Relaxed structures: Sr2Cu3O5

In Sr2Cu3O5, one Cu atom in 12 (site 1 of 2) was replaced by Li, Ag or In. All runs used one cell of 40 atoms, in which the atoms and the lattice relaxed.

Sr2Cu3O5 (Cmmm), relaxed in r2SCAN+D4:
{"group": "Cmmm", "cell": {"a": 3.901, "b": 19.34, "c": 3.452}, "sites": [["Cu", "2c", 0, 0.5, 0.5], ["Cu", "4j", 0, 0.3009, 0.5], ["O", "2d", 0, 0, 0.5], ["O", "4j", 0, 0.2032, 0.5], ["O", "4j", 0, 0.3984, 0.5], ["Sr", "4i", 0, 0.1012, 0]]}

Sr2Cu3O5 (Cmmm), relaxed in HSE06:
{"group": "Cmmm", "cell": {"a": 3.822, "b": 20.265, "c": 3.455}, "sites": [["Cu", "2c", 0, 0.5, 0.5], ["Cu", "4j", 0, 0.2986, 0.5], ["O", "2d", 0, 0, 0.5], ["O", "4j", 0, 0.2053, 0.5], ["O", "4j", 0, 0.3892, 0.5], ["Sr", "4i", 0, 0.0996, 0]]}

Li substituting for Cu (site 1 of 2) in Sr2Cu3O5 (Cmmm), 1 in 12, relaxed in r2SCAN:
{"group": "C2/m", "cell": {"a": 7.951, "b": 19.429, "c": 7.804, "beta": 119.39}, "sites": [["Cu", "2a", 0, 0, 0], ["Cu", "4g", 0, 0.2004, 0], ["Cu", "4h", 0, 0.2004, 0.5], ["Cu", "4i", 0.0031, 0.5, 0.7513], ["Cu", "8j", 0.0009, 0.3023, 0.751], ["Li", "2c", 0, 0, 0.5], ["O", "2b", 0, 0.5, 0], ["O", "2d", 0, 0.5, 0.5], ["O", "4g", 0, 0.1039, 0], ["O", "4g", 0, 0.2979, 0], ["O", "4h", 0, 0.1055, 0.5], ["O", "4h", 0, 0.2966, 0.5], ["O", "4i", 0.0004, 0, 0.2396], ["O", "8j", 0.0001, 0.2051, 0.7493], ["O", "8j", 0.0007, 0.3993, 0.7498], ["Sr", "8j", 0.2471, 0.1006, 0.3747], ["Sr", "8j", 0.2473, 0.1006, 0.8725]]}

Li substituting for Cu (site 1 of 2) in Sr2Cu3O5 (Cmmm), 1 in 12, relaxed in PBEsol:
{"group": "C2/m", "cell": {"a": 7.905, "b": 19.336, "c": 7.771, "beta": 119.44}, "sites": [["Cu", "2a", 0, 0, 0], ["Cu", "4g", 0, 0.2002, 0], ["Cu", "4h", 0, 0.2, 0.5], ["Cu", "4i", 0.0037, 0.5, 0.7516], ["Cu", "8j", 0.001, 0.3025, 0.751], ["Li", "2c", 0, 0, 0.5], ["O", "2b", 0, 0.5, 0], ["O", "2d", 0, 0.5, 0.5], ["O", "4g", 0, 0.1035, 0], ["O", "4g", 0, 0.2979, 0], ["O", "4h", 0, 0.1049, 0.5], ["O", "4h", 0, 0.2965, 0.5], ["O", "4i", 0.0005, 0, 0.2399], ["O", "8j", 0.0001, 0.205, 0.7498], ["O", "8j", 0.0004, 0.3996, 0.7496], ["Sr", "8j", 0.2472, 0.1005, 0.3747], ["Sr", "8j", 0.2474, 0.1005, 0.8726]]}

Li substituting for Cu (site 1 of 2) in Sr2Cu3O5 (Cmmm), 1 in 12, relaxed in HSE06:
{"group": "C2/m", "cell": {"a": 7.943, "b": 19.64, "c": 7.781, "beta": 119.33}, "sites": [["Cu", "2a", 0, 0, 0], ["Cu", "4g", 0, 0.1962, 0], ["Cu", "4h", 0, 0.1974, 0.5], ["Cu", "4i", 0.0024, 0.5, 0.751], ["Cu", "8j", 0.0012, 0.2969, 0.7516], ["Li", "2c", 0, 0, 0.5], ["O", "2b", 0, 0.5, 0], ["O", "2d", 0, 0.5, 0.5], ["O", "4g", 0, 0.0985, 0], ["O", "4g", 0, 0.2937, 0], ["O", "4h", 0, 0.1043, 0.5], ["O", "4h", 0, 0.2919, 0.5], ["O", "4i", 0.0007, 0, 0.2365], ["O", "8j", 0.0004, 0.2007, 0.2574], ["O", "8j", 0.0017, 0.3909, 0.7502], ["Sr", "8j", 0.2476, 0.3997, 0.1253], ["Sr", "8j", 0.2487, 0.4, 0.6228]]}

Ag substituting for Cu (site 1 of 2) in Sr2Cu3O5 (Cmmm), 1 in 12, relaxed in r2SCAN:
{"group": "C2/m", "cell": {"a": 7.95, "b": 19.64, "c": 7.858, "beta": 119.62}, "sites": [["Ag", "2c", 0, 0, 0.5], ["Cu", "2a", 0, 0, 0], ["Cu", "4g", 0, 0.2023, 0], ["Cu", "4h", 0, 0.2051, 0.5], ["Cu", "4i", 0.0011, 0.5, 0.2504], ["Cu", "8j", 0.0008, 0.3033, 0.2496], ["O", "2b", 0, 0.5, 0], ["O", "2d", 0, 0.5, 0.5], ["O", "4g", 0, 0.1067, 0], ["O", "4g", 0, 0.299, 0], ["O", "4h", 0, 0.1121, 0.5], ["O", "4h", 0, 0.3005, 0.5], ["O", "4i", 0.0003, 0, 0.7666], ["O", "8j", 0.0006, 0.2072, 0.2505], ["O", "8j", 0.0009, 0.3996, 0.2499], ["Sr", "8j", 0.2488, 0.1018, 0.3729], ["Sr", "8j", 0.2488, 0.102, 0.8759]]}

Ag substituting for Cu (site 1 of 2) in Sr2Cu3O5 (Cmmm), 1 in 12, relaxed in PBEsol:
{"group": "C2/m", "cell": {"a": 7.91, "b": 19.5, "c": 7.827, "beta": 119.65}, "sites": [["Ag", "2c", 0, 0, 0.5], ["Cu", "2a", 0, 0, 0], ["Cu", "4g", 0, 0.2014, 0], ["Cu", "4h", 0, 0.2042, 0.5], ["Cu", "4i", 0.0015, 0.5, 0.2505], ["Cu", "8j", 0.0009, 0.303, 0.2498], ["O", "2b", 0, 0.5, 0], ["O", "2d", 0, 0.5, 0.5], ["O", "4g", 0, 0.1051, 0], ["O", "4g", 0, 0.2986, 0], ["O", "4h", 0, 0.1104, 0.5], ["O", "4h", 0, 0.3003, 0.5], ["O", "4i", 0.0004, 0, 0.7651], ["O", "8j", 0.0005, 0.2064, 0.2498], ["O", "8j", 0.0009, 0.3997, 0.2498], ["Sr", "8j", 0.2494, 0.1018, 0.3731], ["Sr", "8j", 0.2494, 0.1019, 0.8763]]}

Ag substituting for Cu (site 1 of 2) in Sr2Cu3O5 (Cmmm), 1 in 12, relaxed in HSE06:
{"group": "C2/m", "cell": {"a": 7.932, "b": 19.999, "c": 7.807, "beta": 119.48}, "sites": [["Ag", "2b", 0, 0.5, 0], ["Cu", "2d", 0, 0.5, 0.5], ["Cu", "4g", 0, 0.2916, 0], ["Cu", "4h", 0, 0.2922, 0.5], ["Cu", "4i", 0.0007, 0, 0.7503], ["Cu", "8j", 0.0012, 0.1948, 0.7504], ["O", "2a", 0, 0, 0], ["O", "2c", 0, 0, 0.5], ["O", "4g", 0, 0.1978, 0], ["O", "4g", 0, 0.3824, 0], ["O", "4h", 0, 0.198, 0.5], ["O", "4h", 0, 0.3834, 0.5], ["O", "4i", 0.0001, 0.5, 0.2664], ["O", "8j", 0.0007, 0.2891, 0.7506], ["O", "8j", 0.0011, 0.1006, 0.7505], ["Sr", "8j", 0.2467, 0.3989, 0.8711], ["Sr", "8j", 0.2468, 0.3989, 0.3757]]}

In substituting for Cu (site 1 of 2) in Sr2Cu3O5 (Cmmm), 1 in 12, relaxed in r2SCAN:
{"group": "C2/m", "cell": {"a": 7.96, "b": 19.669, "c": 7.897, "beta": 119.74}, "sites": [["Cu", "2a", 0, 0, 0], ["Cu", "4g", 0, 0.2003, 0], ["Cu", "4h", 0, 0.201, 0.5], ["Cu", "4i", 0.0093, 0.5, 0.2547], ["Cu", "8j", 0.0052, 0.3003, 0.2522], ["In", "2c", 0, 0, 0.5], ["O", "2b", 0, 0.5, 0], ["O", "2d", 0, 0.5, 0.5], ["O", "4g", 0, 0.1044, 0], ["O", "4g", 0, 0.2966, 0], ["O", "4h", 0, 0.1057, 0.5], ["O", "4h", 0, 0.2965, 0.5], ["O", "4i", 0, 0, 0.2398], ["O", "8j", 0.0012, 0.2038, 0.2485], ["O", "8j", 0.0068, 0.3965, 0.2535], ["Sr", "8j", 0.2453, 0.3953, 0.6302], ["Sr", "8j", 0.2455, 0.3952, 0.1153]]}

In substituting for Cu (site 1 of 2) in Sr2Cu3O5 (Cmmm), 1 in 12, relaxed in PBEsol:
{"group": "C2/m", "cell": {"a": 7.915, "b": 19.556, "c": 7.868, "beta": 119.81}, "sites": [["Cu", "2a", 0, 0, 0], ["Cu", "4g", 0, 0.2002, 0], ["Cu", "4h", 0, 0.2013, 0.5], ["Cu", "4i", 0.0099, 0.5, 0.255], ["Cu", "8j", 0.0054, 0.3008, 0.2522], ["In", "2c", 0, 0, 0.5], ["O", "2b", 0, 0.5, 0], ["O", "2d", 0, 0.5, 0.5], ["O", "4g", 0, 0.104, 0], ["O", "4g", 0, 0.2969, 0], ["O", "4h", 0, 0.1063, 0.5], ["O", "4h", 0, 0.2971, 0.5], ["O", "4i", 0, 0, 0.7613], ["O", "8j", 0.0012, 0.204, 0.2486], ["O", "8j", 0.0067, 0.3973, 0.2533], ["Sr", "8j", 0.2456, 0.3954, 0.6303], ["Sr", "8j", 0.2457, 0.3953, 0.1154]]}

In substituting for Cu (site 1 of 2) in Sr2Cu3O5 (Cmmm), 1 in 12, relaxed in r2SCAN+D4:
{"group": "C2/m", "cell": {"a": 7.918, "b": 19.633, "c": 7.884, "beta": 119.86}, "sites": [["Cu", "2a", 0, 0, 0], ["Cu", "4g", 0, 0.2003, 0], ["Cu", "4h", 0, 0.2011, 0.5], ["Cu", "4i", 0.0095, 0.5, 0.2548], ["Cu", "8j", 0.0054, 0.3002, 0.2523], ["In", "2c", 0, 0, 0.5], ["O", "2b", 0, 0.5, 0], ["O", "2d", 0, 0.5, 0.5], ["O", "4g", 0, 0.1044, 0], ["O", "4g", 0, 0.2967, 0], ["O", "4h", 0, 0.1058, 0.5], ["O", "4h", 0, 0.2966, 0.5], ["O", "4i", 0, 0, 0.2397], ["O", "8j", 0.0012, 0.2037, 0.2485], ["O", "8j", 0.007, 0.3965, 0.2536], ["Sr", "8j", 0.2454, 0.3954, 0.6302], ["Sr", "8j", 0.2455, 0.3953, 0.1153]]}

In substituting for Cu (site 1 of 2) in Sr2Cu3O5 (Cmmm), 1 in 12, relaxed in HSE06:
{"group": "C2/m", "cell": {"a": 7.922, "b": 20.231, "c": 7.805, "beta": 119.52}, "sites": [["Cu", "2a", 0, 0, 0], ["Cu", "4g", 0, 0.2004, 0], ["Cu", "4h", 0, 0.1977, 0.5], ["Cu", "4i", 0.0078, 0.5, 0.254], ["Cu", "8j", 0.0042, 0.2955, 0.2526], ["In", "2c", 0, 0, 0.5], ["O", "2b", 0, 0.5, 0], ["O", "2d", 0, 0.5, 0.5], ["O", "4g", 0, 0.1091, 0], ["O", "4g", 0, 0.2936, 0], ["O", "4h", 0, 0.1036, 0.5], ["O", "4h", 0, 0.292, 0.5], ["O", "4i", 0.0006, 0, 0.7602], ["O", "8j", 0.0007, 0.2025, 0.2448], ["O", "8j", 0.0057, 0.3865, 0.2538], ["Sr", "8j", 0.2432, 0.3952, 0.6292], ["Sr", "8j", 0.2435, 0.3954, 0.114]]}
